Computed properties of Y3CoScS7 (P63)

Y3CoScS7 was modelled from Y3CoAlS7 (P63) by replacing Al by Sc.

PBEsol: plane-wave DFT (VASP), gave the structure
SevenNet-0: machine-learned potential, relaxed for itself

Computing times, on virtual CPUs of a shared Intel Xeon server
Method | k-points | One run
PBEsol (VASP) | 4×4×6 | 5.9 min on 16 CPUs
SevenNet-0 | n/a | under 1 s on 1 CPU
One run is the wall time to compute the 24-atom cell from scratch, at fixed geometry with those k-points, plus any analysis of its bands, orbitals and charges, which differs between methods.

The formation energy's elemental references include the S8 molecule. The spins were started parallel, and another order may lie lower.

{"space_group": "P63 (No. 173)", "abc_angstrom": [9.381, 9.381, 6.308], "angles": [90, 90, 120], "sites": [["Sc", "2b", 0.3333, 0.6667, 0.437], ["S", "2b", 0.6667, 0.3333, 0.3165], ["S", "6c", 0.0765, 0.563, 0.2554], ["S", "6c", 0.22, 0.1248, 0.1012], ["Co", "2a", 0, 0, 0.3466], ["Y", "6c", 0.3731, 0.2173, 0.4981]]}

Sc has 4 S at 2.39 Å.

Formation energy (eV/atom): PBEsol gives −1.707, SevenNet-0 gives −1.636
Spin moment per atom (μB): PBEsol gives 0.08
Volume per atom (Å³): PBEsol gives 20.03, SevenNet-0 gives 21.18
Bulk modulus (GPa): SevenNet-0 gives 58

It has no band gap in PBEsol. PBEsol+DMFT in the program w2dynamics has no result, as its self-consistent loop didn't settle.

At 0 K, SevenNet-0 finds no imaginary vibration in a supercell of 48 atoms.